Relaxed structures: Zr8N2O

One point defect at a time was put into Zr8N2O: N vacancy; Zr vacancy (12-fold site); Zr vacancy (3-fold site). The perfect cell has 33 atoms. Its lattice was held, and the atoms relaxed.

Zr8N2O (C2/m), relaxed in PBEsol:
{"group": "C2/m", "cell": {"a": 10.186, "b": 7.637, "c": 4.812, "beta": 91.44}, "sites": [["N", "4i", 0.114, 0.5, 0.2598], ["O", "2a", 0, 0, 0], ["Zr", "4i", 0.1091, 0.5, 0.7533], ["Zr", "4i", 0.1735, 0, 0.7333], ["Zr", "8j", 0.1063, 0.2142, 0.2393]]}

A neutral N vacancy in Zr8N2O (C2/m), 33-atom cell, relaxed in r2SCAN:
32
Lattice="0 -7.6856 0 5.0414 3.8428 4.8791 -10.4022 0 4.8736" pbc="T T T"
Zr 1.054 -6.032 1.16
Zr 1.054 -1.653 1.16
Zr -1.159 -3.843 1.308
N 1.15 -3.843 1.292
Zr -1.815 0 1.295
Zr -3.432 -3.843 3.616
N -6.416 0 3.559
Zr 1.733 0 3.554
Zr -6.328 -5.478 3.693
N -1.252 -3.843 3.663
Zr 1.067 -3.843 3.693
Zr -6.328 -2.207 3.693
Zr -1.146 -1.643 3.722
Zr -4.098 0 3.668
Zr -1.146 1.643 3.722
O -5.273 -3.843 4.873
O -0.077 0 4.881
Zr -4.222 -5.5 6.045
Zr -4.222 -2.186 6.045
Zr 0.989 -1.634 6.049
Zr -6.422 0 5.96
Zr 0.989 1.634 6.049
Zr -1.241 -3.843 6.084
N -4.109 0 6.117
Zr -7.087 -3.843 6.187
N 1.056 -3.843 6.155
Zr -1.931 0 6.154
Zr -3.56 -3.843 8.439
Zr -4.19 0 8.533
Zr -6.447 -2.193 8.602
Zr -6.447 2.193 8.602
O -5.369 -3.843 9.736

A neutral N vacancy in Zr8N2O (C2/m), 33-atom cell, relaxed in PBEsol:
32
Lattice="0 -7.6373 0 4.9789 3.8186 4.8027 -10.3003 0 4.8252" pbc="T T T"
Zr 1.051 -5.996 1.148
Zr 1.051 -1.641 1.148
Zr -1.148 -3.819 1.287
N 1.13 -3.819 1.269
Zr -1.791 0 1.278
N -6.347 0 3.523
Zr 1.702 0 3.503
Zr -3.411 -3.819 3.566
N -1.244 -3.819 3.612
Zr 1.043 -3.819 3.638
Zr -4.065 0 3.627
Zr -6.277 -5.444 3.653
Zr -6.277 -2.193 3.653
Zr -1.149 -1.632 3.667
Zr -1.149 1.632 3.667
O -5.229 -3.819 4.817
O -0.088 0 4.812
Zr -6.361 0 5.891
Zr -4.179 -5.466 5.974
Zr -1.237 -3.819 6.001
Zr -4.179 -2.172 5.974
Zr 0.97 -1.626 5.966
N -4.082 0 6.044
Zr 0.97 1.626 5.966
Zr -7.012 -3.819 6.128
N 1.029 -3.819 6.065
Zr -1.915 0 6.079
Zr -3.542 -3.819 8.325
Zr -4.158 0 8.43
Zr -6.394 -2.17 8.488
Zr -6.394 2.17 8.488
O -5.329 -3.819 9.61

A neutral Zr vacancy (12-fold site) in Zr8N2O (C2/m), 33-atom cell, relaxed in r2SCAN:
32
Lattice="0 -7.6856 0 5.0414 3.8428 4.8791 -10.4022 0 4.8736" pbc="T T T"
O -0.033 0 0.034
Zr -1.073 -3.843 1.201
Zr 1.049 -6.045 1.261
N 1.174 -3.843 1.274
Zr 1.049 -1.64 1.261
Zr -1.868 0 1.263
Zr -3.443 -3.843 3.519
N -1.292 -3.843 3.607
N -6.404 0 3.617
Zr -4.098 0 3.635
Zr -6.31 -5.489 3.703
Zr 1.011 -3.843 3.689
Zr -6.31 -2.196 3.703
Zr -1.135 -1.612 3.669
Zr -1.135 1.612 3.669
O -5.238 -3.843 4.87
O -0.124 0 4.894
Zr 0.948 -1.627 5.941
Zr 0.948 1.627 5.941
Zr -4.187 -5.484 6.051
Zr -1.27 -3.843 6.065
N 0.995 -3.843 6.133
Zr -4.187 -2.202 6.051
Zr -6.368 0 6.14
N -4.108 0 6.137
Zr -7.076 -3.843 6.18
Zr -1.932 0 6.159
Zr -3.555 -3.843 8.521
N -6.446 0 8.499
Zr -6.458 -2.131 8.596
Zr -4.145 0 8.588
Zr -6.458 2.131 8.596

A neutral Zr vacancy (12-fold site) in Zr8N2O (C2/m), 33-atom cell, relaxed in PBEsol:
32
Lattice="0 -7.6373 0 4.9789 3.8186 4.8027 -10.3003 0 4.8252" pbc="T T T"
O -0.028 0 0.036
Zr 1.045 -6.001 1.246
Zr -1.075 -3.819 1.169
N 1.156 -3.819 1.25
Zr 1.045 -1.636 1.246
Zr -1.832 0 1.259
Zr -3.423 -3.819 3.473
N -1.281 -3.819 3.559
Zr 0.991 -3.819 3.635
Zr -1.135 -1.604 3.623
N -6.34 0 3.578
Zr -4.063 0 3.597
Zr -1.135 1.604 3.623
Zr -6.258 -5.457 3.663
Zr -6.258 -2.18 3.663
O -5.193 -3.819 4.813
O -0.116 0 4.819
Zr 0.939 -1.619 5.854
Zr 0.939 1.619 5.854
Zr -4.145 -5.451 5.975
Zr -1.269 -3.819 5.99
N 0.98 -3.819 6.047
Zr -4.145 -2.186 5.975
Zr -6.999 -3.819 6.116
Zr -6.312 0 6.069
N -4.077 0 6.06
Zr -1.916 0 6.081
Zr -3.543 -3.819 8.403
N -6.423 0 8.396
Zr -6.416 -2.125 8.49
Zr -4.122 0 8.469
Zr -6.416 2.125 8.49

A neutral Zr vacancy (3-fold site) in Zr8N2O (C2/m), 33-atom cell, relaxed in r2SCAN:
32
Lattice="0 -7.6856 0 5.0414 3.8428 4.8791 -10.4022 0 4.8736" pbc="T T T"
Zr 1.076 -6.026 1.165
Zr 1.076 -1.659 1.165
Zr -1.144 -3.843 1.253
N 1.12 -3.843 1.279
Zr -1.805 0 1.286
N -6.417 0 3.413
Zr -3.472 -3.843 3.617
N -1.271 -3.843 3.627
Zr 1.755 0 3.596
Zr -6.334 -5.541 3.732
Zr 1.074 -3.843 3.68
Zr -6.334 -2.144 3.732
Zr -1.154 -1.638 3.704
Zr -4.097 0 3.662
Zr -1.154 1.638 3.704
N 3.894 0 3.819
O -5.309 -3.843 4.885
O -10.377 0 4.866
O -0.076 0 4.87
Zr -1.261 -3.843 6.03
Zr -4.272 -2.13 6.041
Zr 0.964 -1.647 6.046
Zr 0.964 1.647 6.046
Zr -4.272 2.13 6.041
N 1.041 -3.843 6.136
N -4.012 0 6.141
Zr -7.117 -3.843 6.165
Zr -1.881 0 6.173
Zr -3.557 -3.843 8.39
Zr -4.207 0 8.542
Zr -6.405 -2.181 8.58
Zr -6.405 2.181 8.58

A neutral Zr vacancy (3-fold site) in Zr8N2O (C2/m), 33-atom cell, relaxed in PBEsol:
32
Lattice="0 -7.6373 0 4.9789 3.8186 4.8027 -10.3003 0 4.8252" pbc="T T T"
Zr 1.065 -5.984 1.145
Zr 1.065 -1.653 1.145
Zr -1.139 -3.819 1.241
N 1.105 -3.819 1.257
Zr -1.78 0 1.274
N -6.347 0 3.395
Zr 1.724 0 3.534
Zr -3.447 -3.819 3.571
N -1.263 -3.819 3.577
Zr 1.044 -3.819 3.629
Zr -4.069 0 3.627
Zr -6.278 -5.502 3.688
Zr -6.278 -2.135 3.688
Zr -1.158 -1.627 3.653
N 3.855 0 3.734
Zr -1.158 1.627 3.653
O -5.261 -3.819 4.831
O -10.276 0 4.817
O -0.081 0 4.804
Zr -1.254 -3.819 5.944
Zr -4.227 -2.121 5.972
Zr 0.951 -1.637 5.963
Zr 0.951 1.637 5.963
Zr -4.227 2.121 5.972
Zr -7.046 -3.819 6.102
N 1.018 -3.819 6.053
N -4 0 6.064
Zr -1.863 0 6.096
Zr -3.531 -3.819 8.291
Zr -4.184 0 8.424
Zr -6.355 -2.165 8.467
Zr -6.355 2.165 8.467
